Relaxed structures: Mn

In pure Mn, one Mn atom in 27 was replaced by Co or Ni. All runs used one cell of 27 atoms, in which the atoms and the lattice relaxed.

Co substituting for Mn in Mn (Fm-3m), 1 in 27, relaxed in PBEsol (doubtful):
{"group": "Fm-3m", "cell": {"a": 10.371}, "sites": [["Co", "4a", 0, 0, 0], ["Mn", "24e", 0, 0, 0.3342], ["Mn", "32f", 0.1663, 0.1663, 0.3337], ["Mn", "48h", 0, 0.1663, 0.1663]]}

Ni substituting for Mn in Mn (Fm-3m), 1 in 27, relaxed in PBEsol (doubtful):
{"group": "Fm-3m", "cell": {"a": 10.378}, "sites": [["Mn", "24e", 0, 0, 0.3341], ["Mn", "32f", 0.1664, 0.1664, 0.3336], ["Mn", "48h", 0, 0.1674, 0.1674], ["Ni", "4a", 0, 0, 0]]}
